Trigonal TiMoS4 from first principles

This crystal was derived from ZrMoS4 (R3m; itself made from MoS2 by substitution) by replacing Zr by Ti.

Our DFT code relaxed the cell in r2SCAN+D3(BJ), with our DFT code's soft PAW datasets, plane waves to 500 eV, Gaussian smearing of 0.1 eV. A copy was also relaxed with the hybrid HSE06+D3(BJ) (our DFT code) and rVV10 (our DFT code).

Computing times, on virtual CPUs of a shared AMD EPYC server
Method | k-points | One run
r2SCAN+D3(BJ) (our DFT code) | 12×12×12 | 1.9 min on 1 CPU
rVV10 (our DFT code) | 12×12×12 | 87 s on 1 CPU
r2SCAN+rVV10 (VASP) | 12×12×12 | not given
MS0 (VASP) | 12×12×12 | not given
HSE06+D3(BJ) (our DFT code) | 11×11×11 | 53 s on 12 CPUs
One run is the wall time to compute the 6-atom cell from scratch, at fixed geometry with those k-points, plus any analysis of its bands, orbitals and charges, which differs between methods.

The formation energy's elemental references include the S8 molecule. HSE06+D3(BJ) (our DFT code): In tests on layered crystals, this functional made a layer's own lattice about 1% too small, and put the layers about 3% too close. HSE06+D3(BJ) tends to make a metal's bands too wide and its moments too large, so a GGA is often nearer to measurement. The density of states is a broadened average over interpolated bands, and can be 20% or more from the value at the Fermi level itself.

The crystal is trigonal (R3m). Its primitive cell in extended XYZ format, in Å:
6
Lattice="-3.2443 0 0 1.6222 -2.8097 0 1.6222 0.9366 12.0662" pbc="T T T"
S 0 0 10.533
S -1.622 -0.937 1.521
S 0 -1.873 4.532
S 0 -1.873 7.559
Ti 1.622 -0.937 6.049
Mo 0 -1.873 12.061

At 0 K, r2SCAN+D3(BJ) finds no imaginary vibration at the zone centre.

Property | r2SCAN+D3(BJ) | HSE06+D3(BJ) | rVV10
Formation energy (eV/atom) | −1.230 | −1.234 | −1.119
Volume per atom (Å³) | 18.33 | 17.16 | 18.92
Bulk modulus (GPa) | n/a | n/a | 52
Density of states at E_F (states/eV per atom) | 0.29 | 0.15 | 0.35
Shear modulus (GPa) | n/a | n/a | 28
Highest phonon at Γ (cm⁻¹) | 455 | n/a | 423

It has no band gap in r2SCAN+D3(BJ), and the states at the Fermi level are mainly Ti d. It has none in HSE06+D3(BJ) either.